Relaxed structures: HfTiZr2O8

In HfTiZr2O8, every O atom was replaced by S or Se. Each began in the structure of HfTiZr2O8, and the atoms and the lattice relaxed within its symmetry.

HfTiZr2S8 (C222), relaxed in PBE (Quantum ESPRESSO):
{"group": "C222", "cell": {"a": 7.091, "b": 11.139, "c": 7.093}, "sites": [["Hf", "2d", 0, 0, 0.5], ["S", "4g", 0, 0.2841, 0], ["S", "4h", 0, 0.2259, 0.5], ["S", "8l", 0.2467, 0.4791, 0.7548], ["Ti", "2b", 0, 0.5, 0], ["Zr", "4k", 0.25, 0.25, 0.7508]]}
